LaScP (I4/mmm)

LaScP was derived from LaScSb (I4/mmm) by replacing Sb by P.

PBEsol: plane-wave DFT, gave the structure
PET-OMAD-S: machine-learned potential, relaxed for itself
r2SCAN: meta-GGA DFT, at the PBEsol geometry

Computing times, on virtual CPUs of a shared Intel Xeon (Granite Rapids) server
Method | k-points | One run
PBEsol | 8×8×8 | 65 s on 1 CPU
r2SCAN | 8×8×8 | 3.7 min on 1 CPU
PET-OMAD-S | n/a | under 1 s on 1 CPU
One run is the wall time to compute the 6-atom cell from scratch, at fixed geometry with those k-points, plus any analysis of its bands, orbitals and charges, which differs between methods.

The density of states is a broadened average over interpolated bands, and can be 20% or more from the value at the Fermi level itself. The formation energy's elemental references include orthorhombic P. A review of the runs doubts the density of states, as the average over energy may be far from the value at the Fermi level itself, and can even change the other way.

Property | PBEsol | PET-OMAD-S | r2SCAN
Formation energy (eV/atom) | −1.094 | −1.063 | n/a
Volume per atom (Å³) | 22.57 | 22.53 | n/a
Bulk modulus (GPa) | 74 | 74 | n/a
Density of states at E_F (states/eV per atom) | 1.33 | n/a | 1.20
Shear modulus (GPa) | 30 | 40 | n/a
Debye temperature from elasticity (K) | 281 | 325 | n/a
Highest phonon at Γ (cm⁻¹) | 273 | 325 | n/a

It has no band gap in PBEsol, and the states at the Fermi level are mainly Sc d and La d.

At 0 K, PBEsol finds no imaginary vibration at the zone centre.

Tetragonal, I4/mmm (No. 139), with a = 4.170 Å, c = 15.580 Å
Sc 4c (0, 1/2, 0)
P 4e (0, 0, 0.3825)
La 4e (0, 0, 0.1762)